Relaxed structures: V2Ir3Al

In V2Ir3Al, one Al atom in 4 was replaced by Zn, Ga or Sn. All runs used one cell of 24 atoms, in which the atoms and the lattice relaxed.

V2Ir3Al (P4/mmm), relaxed in PBEsol:
{"group": "P4/mmm", "cell": {"a": 2.784, "c": 10.414}, "sites": [["Al", "1b", 0, 0, 0.5], ["Ir", "1c", 0.5, 0.5, 0], ["Ir", "2h", 0.5, 0.5, 0.3373], ["V", "2g", 0, 0, 0.1716]]}

V2Ir3Al (P4/mmm), relaxed in r2SCAN+SOC:
{"group": "P4/mmm", "cell": {"a": 2.799, "c": 10.408}, "sites": [["Al", "1b", 0, 0, 0.5], ["Ir", "1c", 0.5, 0.5, 0], ["Ir", "2h", 0.5, 0.5, 0.3394], ["V", "2g", 0, 0, 0.1723]]}

V2Ir3Al (P4/mmm), relaxed in HSE06:
{"group": "P4/mmm", "cell": {"a": 2.789, "c": 10.347}, "sites": [["Al", "1b", 0, 0, 0.5], ["Ir", "1c", 0.5, 0.5, 0], ["Ir", "2h", 0.5, 0.5, 0.3402], ["V", "2g", 0, 0, 0.1729]]}

Zn substituting for Al in V2Ir3Al (P4/mmm), 1 in 4, relaxed in r2SCAN:
{"group": "I4/mmm", "cell": {"a": 5.602, "c": 20.809}, "sites": [["Al", "2b", 0, 0, 0.5], ["Al", "4c", 0, 0.5, 0], ["Ir", "8f", 0.25, 0.25, 0.25], ["Ir", "16m", 0.2495, 0.2495, 0.4183], ["V", "4e", 0, 0, 0.1642], ["V", "4e", 0, 0, 0.3369], ["V", "8g", 0, 0.5, 0.1641], ["Zn", "2a", 0, 0, 0]]}

Zn substituting for Al in V2Ir3Al (P4/mmm), 1 in 4, relaxed in PBEsol:
{"group": "I4/mmm", "cell": {"a": 5.56, "c": 20.898}, "sites": [["Al", "2b", 0, 0, 0.5], ["Al", "4c", 0, 0.5, 0], ["Ir", "8f", 0.25, 0.25, 0.25], ["Ir", "16m", 0.2497, 0.2497, 0.4173], ["V", "4e", 0, 0, 0.1646], ["V", "4e", 0, 0, 0.3364], ["V", "8g", 0, 0.5, 0.1645], ["Zn", "2a", 0, 0, 0]]}

Zn substituting for Al in V2Ir3Al (P4/mmm), 1 in 4, relaxed in r2SCAN+SOC:
{"group": "I4/mmm", "cell": {"a": 5.595, "c": 20.857}, "sites": [["Al", "2b", 0, 0, 0.5], ["Al", "4c", 0, 0.5, 0], ["Ir", "8f", 0.25, 0.25, 0.25], ["Ir", "16m", 0.2495, 0.2495, 0.4182], ["V", "4e", 0, 0, 0.1642], ["V", "4e", 0, 0, 0.3368], ["V", "8g", 0, 0.5, 0.1642], ["Zn", "2a", 0, 0, 0]]}

Zn substituting for Al in V2Ir3Al (P4/mmm), 1 in 4, relaxed in HSE06:
{"group": "I4/mmm", "cell": {"a": 5.574, "c": 20.754}, "sites": [["Al", "2b", 0, 0, 0.5], ["Al", "4c", 0, 0.5, 0], ["Ir", "8f", 0.25, 0.25, 0.25], ["Ir", "16m", 0.2492, 0.2492, 0.4184], ["V", "4e", 0, 0, 0.164], ["V", "4e", 0, 0, 0.3369], ["V", "8g", 0, 0.5, 0.164], ["Zn", "2a", 0, 0, 0]]}

Ga substituting for Al in V2Ir3Al (P4/mmm), 1 in 4, relaxed in r2SCAN:
{"group": "I4/mmm", "cell": {"a": 5.596, "c": 20.885}, "sites": [["Al", "2b", 0, 0, 0.5], ["Al", "4c", 0, 0.5, 0], ["Ga", "2a", 0, 0, 0], ["Ir", "8f", 0.25, 0.25, 0.25], ["Ir", "16m", 0.2498, 0.2498, 0.4189], ["V", "4e", 0, 0, 0.1645], ["V", "4e", 0, 0, 0.3364], ["V", "8g", 0, 0.5, 0.1642]]}

Ga substituting for Al in V2Ir3Al (P4/mmm), 1 in 4, relaxed in PBEsol:
{"group": "I4/mmm", "cell": {"a": 5.561, "c": 20.926}, "sites": [["Al", "2b", 0, 0, 0.5], ["Al", "4c", 0, 0.5, 0], ["Ga", "2a", 0, 0, 0], ["Ir", "8f", 0.25, 0.25, 0.25], ["Ir", "16m", 0.2498, 0.2498, 0.4179], ["V", "4e", 0, 0, 0.1649], ["V", "4e", 0, 0, 0.3359], ["V", "8g", 0, 0.5, 0.1646]]}

Ga substituting for Al in V2Ir3Al (P4/mmm), 1 in 4, relaxed in r2SCAN+SOC:
{"group": "I4/mmm", "cell": {"a": 5.59, "c": 20.924}, "sites": [["Al", "2b", 0, 0, 0.5], ["Al", "4c", 0, 0.5, 0], ["Ga", "2a", 0, 0, 0], ["Ir", "8f", 0.25, 0.25, 0.25], ["Ir", "16m", 0.2498, 0.2498, 0.4189], ["V", "4e", 0, 0, 0.1647], ["V", "4e", 0, 0, 0.3363], ["V", "8g", 0, 0.5, 0.1643]]}

Ga substituting for Al in V2Ir3Al (P4/mmm), 1 in 4, relaxed in HSE06:
{"group": "I4/mmm", "cell": {"a": 5.573, "c": 20.784}, "sites": [["Al", "2b", 0, 0, 0.5], ["Al", "4c", 0, 0.5, 0], ["Ga", "2a", 0, 0, 0], ["Ir", "8f", 0.25, 0.25, 0.25], ["Ir", "16m", 0.2496, 0.2496, 0.4192], ["V", "4e", 0, 0, 0.1643], ["V", "4e", 0, 0, 0.3365], ["V", "8g", 0, 0.5, 0.164]]}

Sn substituting for Al in V2Ir3Al (P4/mmm), 1 in 4, relaxed in r2SCAN:
{"group": "I4/mmm", "cell": {"a": 5.601, "c": 21.276}, "sites": [["Al", "2b", 0, 0, 0.5], ["Al", "4c", 0, 0.5, 0], ["Ir", "8f", 0.25, 0.25, 0.25], ["Ir", "16m", 0.2469, 0.2469, 0.4159], ["Sn", "2a", 0, 0, 0], ["V", "4e", 0, 0, 0.1658], ["V", "4e", 0, 0, 0.3338], ["V", "8g", 0, 0.5, 0.1658]]}

Sn substituting for Al in V2Ir3Al (P4/mmm), 1 in 4, relaxed in PBEsol:
{"group": "I4/mmm", "cell": {"a": 5.569, "c": 21.285}, "sites": [["Al", "2b", 0, 0, 0.5], ["Al", "4c", 0, 0.5, 0], ["Ir", "8f", 0.25, 0.25, 0.25], ["Ir", "16m", 0.2471, 0.2471, 0.4151], ["Sn", "2a", 0, 0, 0], ["V", "4e", 0, 0, 0.1661], ["V", "4e", 0, 0, 0.3335], ["V", "8g", 0, 0.5, 0.1661]]}

Sn substituting for Al in V2Ir3Al (P4/mmm), 1 in 4, relaxed in r2SCAN+SOC:
{"group": "I4/mmm", "cell": {"a": 5.595, "c": 21.316}, "sites": [["Al", "2b", 0, 0, 0.5], ["Al", "4c", 0, 0.5, 0], ["Ir", "8f", 0.25, 0.25, 0.25], ["Ir", "16m", 0.2469, 0.2469, 0.4159], ["Sn", "2a", 0, 0, 0], ["V", "4e", 0, 0, 0.1659], ["V", "4e", 0, 0, 0.3336], ["V", "8g", 0, 0.5, 0.166]]}

Sn substituting for Al in V2Ir3Al (P4/mmm), 1 in 4, relaxed in HSE06:
{"group": "I4/mmm", "cell": {"a": 5.572, "c": 21.211}, "sites": [["Al", "2b", 0, 0, 0.5], ["Al", "4c", 0, 0.5, 0], ["Ir", "8f", 0.25, 0.25, 0.25], ["Ir", "16m", 0.2471, 0.2471, 0.4162], ["Sn", "2a", 0, 0, 0], ["V", "4e", 0, 0, 0.1657], ["V", "4e", 0, 0, 0.3339], ["V", "8g", 0, 0.5, 0.1658]]}
